Relaxed structures: La2ScTe2S2

One point defect at a time was put into La2ScTe2S2: Te-on-S antisite; N interstitial. The perfect cell has 35 atoms. Its lattice was held, and the atoms relaxed.

A neutral Te-on-S antisite in La2ScTe2S2 (I4/mmm), 35-atom cell, relaxed in r2SCAN:
{"group": "C2/m", "cell": {"a": 15.299, "b": 16.469, "c": 10.818, "beta": 135.0}, "sites": [["La", "4g", 0, 0.1226, 0], ["La", "8j", 0.1044, 0.374, 0.8145], ["La", "8j", 0.1987, 0.123, 0.5975], ["S", "2c", 0, 0, 0.5], ["S", "4i", 0.0915, 0, 0.2974], ["S", "4i", 0.1096, 0.5, 0.3043], ["S", "4i", 0.1936, 0, 0.0969], ["S", "4i", 0.195, 0.5, 0.09], ["Sc", "2b", 0, 0.5, 0], ["Sc", "4i", 0.1052, 0, 0.8029], ["Sc", "4i", 0.217, 0.5, 0.6084], ["Te", "2d", 0, 0.5, 0.5], ["Te", "4g", 0, 0.3206, 0], ["Te", "8j", 0.1008, 0.1788, 0.7988], ["Te", "8j", 0.2058, 0.3206, 0.6035]]}

A neutral Te-on-S antisite in La2ScTe2S2 (I4/mmm), 35-atom cell, relaxed in PBEsol:
{"group": "C2/m", "cell": {"a": 15.093, "b": 16.151, "c": 10.672, "beta": 135.0}, "sites": [["La", "4h", 0, 0.3792, 0.5], ["La", "8j", 0.1051, 0.1239, 0.3164], ["La", "8j", 0.1988, 0.3789, 0.0974], ["S", "2b", 0, 0.5, 0], ["S", "4i", 0.0909, 0.5, 0.7956], ["S", "4i", 0.1048, 0, 0.8024], ["S", "4i", 0.1973, 0.5, 0.5984], ["S", "4i", 0.1974, 0, 0.598], ["Sc", "2c", 0, 0, 0.5], ["Sc", "4i", 0.1051, 0.5, 0.3025], ["Sc", "4i", 0.2169, 0, 0.1088], ["Te", "2a", 0, 0, 0], ["Te", "4h", 0, 0.1804, 0.5], ["Te", "8j", 0.1, 0.3204, 0.2981], ["Te", "8j", 0.2058, 0.1803, 0.1039]]}

A neutral N interstitial in La2ScTe2S2 (I4/mmm), 35-atom cell, relaxed in r2SCAN:
36
Lattice="-9.6756 4.8378 0 4.8378 9.6756 0 2.4189 -7.2567 -8.2345" pbc="T T T"
Sc 2.397 -1.868 -8.165
Sc 2.44 1.734 -8.165
S 2.419 -0.067 -6.408
La -4.962 -0.056 -6.344
La -0.403 -0.108 -6.264
La -4.435 4.812 -6.264
La 0.124 4.759 -6.344
La 4.838 4.771 -6.322
Te -2.53 -2.519 -5.456
Te -2.308 7.222 -5.456
Te -2.419 2.352 -5.417
Te -7.339 1.773 -5.26
Te 2.501 2.93 -5.26
Te 0.007 -0.029 -3.078
Te -4.74 0.132 -3.122
Te -0.098 4.571 -3.122
Te -4.845 4.733 -3.078
Te -4.838 9.608 -3.02
La -2.024 7.207 -2.207
La 2.024 7.172 -2.207
La -7.153 2.263 -2.116
La -2.419 2.352 -2.148
La 2.315 2.44 -2.116
N 0 7.19 -1.106
Sc 0.011 0 -0.198
S -0.082 2.517 -0.161
Sc -4.849 4.703 -0.198
S -7.257 4.771 -0.229
Sc -4.838 9.608 -0.222
S 0.082 11.862 -0.161
S -2.43 5.007 -0.082
S 2.383 5.018 -0.069
S -5.121 7.185 -0.05
S -2.383 9.361 -0.069
S 2.43 9.372 -0.082
S -4.554 12.032 -0.05

A neutral N interstitial in La2ScTe2S2 (I4/mmm), 35-atom cell, relaxed in PBEsol:
36
Lattice="-9.5453 4.7727 0 4.7727 9.5453 0 2.3863 -7.159 -8.0755" pbc="T T T"
Sc 2.371 -1.874 -8.002
Sc 2.402 1.742 -8.002
La -4.861 -0.05 -6.252
La 0.088 4.69 -6.252
La -0.4 -0.118 -6.163
S 2.386 -0.066 -6.245
La 4.773 4.706 -6.249
La -4.373 4.758 -6.163
Te -2.503 -2.493 -5.335
Te -2.386 2.32 -5.311
Te -2.27 7.133 -5.335
Te -7.226 1.751 -5.15
Te 2.453 2.889 -5.15
Te -4.682 0.129 -3.058
Te -0.091 4.511 -3.058
Te 0.006 -0.022 -3.028
Te -4.779 4.662 -3.028
Te -4.773 9.479 -3.012
La -2.386 2.32 -2.082
La -2.034 7.101 -2.137
La 2.034 7.084 -2.137
La -7.068 2.23 -2.046
La 2.295 2.41 -2.046
N 0 7.093 -1.075
Sc 0.007 0.035 -0.186
S -0.051 2.519 -0.152
Sc -4.78 4.605 -0.186
S -7.159 4.706 -0.196
Sc -4.773 9.479 -0.24
S 0.051 11.666 -0.152
S -2.391 4.87 -0.074
S 2.357 4.904 -0.059
S -4.982 7.067 -0.101
S -2.357 9.281 -0.059
S 2.391 9.315 -0.074
S -4.563 11.891 -0.101
